Relaxed structures: HfZr2S6

Sheets with different numbers of layers were taken from layered HfZr2S6, stacked as in the bulk. Each sheet stands free in vacuum, and its atoms and in-plane lattice relaxed.

A sheet of HfZr2S6 (C2/m), 1 layer, relaxed in PBE+D3(BJ) (GPAW):
9
Lattice="9.6123 0 0 -0.6875 3.5698 0 0 0 15.9232" pbc="T T F"
S 5.137 0.989 6.506
S 1.731 2.184 6.504
S 7.891 3.371 6.5
Hf 3.089 0.595 7.962
Zr -0.341 1.786 7.957
Zr 5.83 2.974 7.966
S 1.04 0.2 9.417
S 7.211 1.389 9.423
S 3.759 2.575 9.42

A sheet of HfZr2S6 (C2/m), 2 layers, relaxed in PBE+D3(BJ) (GPAW):
18
Lattice="9.5957 0 0 -0.6863 3.5637 0 0 0 21.643" pbc="T T F"
S 5.128 0.988 6.484
S 1.726 2.18 6.482
S 7.877 3.365 6.481
Hf 3.083 0.594 7.939
Zr -0.341 1.782 7.942
Zr 5.82 2.969 7.948
S 1.039 0.2 9.399
S 7.197 1.386 9.405
S 3.751 2.57 9.399
S 5.136 0.989 12.238
S 1.698 2.175 12.244
S 7.896 3.368 12.244
Zr 3.079 0.593 13.701
Hf 9.251 1.781 13.703
Zr 5.827 2.97 13.695
S 1.012 0.195 15.161
S 7.205 1.388 15.159
S 3.77 2.574 15.162
